Trigonal In3GaP2Sb2 from first principles

In3GaP2Sb2 was built from In3GaN2Sb2 (P3m1; itself made from InN by substitution) by replacing N by P.

We optimised the atoms and lattice with plane-wave PBEsol in Quantum ESPRESSO, keeping the symmetry. For comparison we relaxed it with the machine-learned potential PET-OMat-S and r2SCAN (VASP).

Computing times, on virtual CPUs of a shared Intel Xeon server
Method | k-points | One run
PBEsol (Quantum ESPRESSO) | 12×12×2 | 4.8 min on 8 CPUs
r2SCAN (VASP) | 12×12×2 | not given
SCAN+rVV10 (VASP) | 12×12×2 | not given
HSE06 (VASP) | 7×7×1 | not given
PET-OMat-S | n/a | under 1 s on 1 CPU
One run is the wall time to compute the 8-atom cell from scratch, at fixed geometry with those k-points, plus any analysis of its bands, orbitals and charges, which differs between methods.

A machine-learned potential finds that this structure, once disturbed, distorts and gains at least 83 meV per atom. The formation energy's elemental references include orthorhombic P. The density of states is a broadened average over interpolated bands, and can be 20% or more from the value at the Fermi level itself.

The crystal is trigonal, P3m1 (No. 156), with a = 3.918 Å, c = 17.140 Å. Its sites are P 1b (1/3, 2/3, 0.9002), 1a (0, 0, 0.7186); Ga 1b (1/3, 2/3, 0.7634); In 1b (1/3, 2/3, 0.2501), 1a (0, 0, 0.9598), 1a (0, 0, 0.5718); Sb 1b (1/3, 2/3, 0.4726), 1a (0, 0, 0.1234).

Method | Formation energy (eV/atom) | Volume per atom (Å³) | Density of states at E_F (states/eV per atom)
PBEsol | 0.042 | 28.49 | 0.24
PET-OMat-S | −0.001 | 30.36 | n/a
r2SCAN | −0.057 | 29.91 | 0.24

It has no band gap in PBEsol, and the states at the Fermi level are mainly Sb p and In p.

At 0 K, PET-OMat-S finds almost no stiffness against one strain. In PBEsol it is unstable against its elements.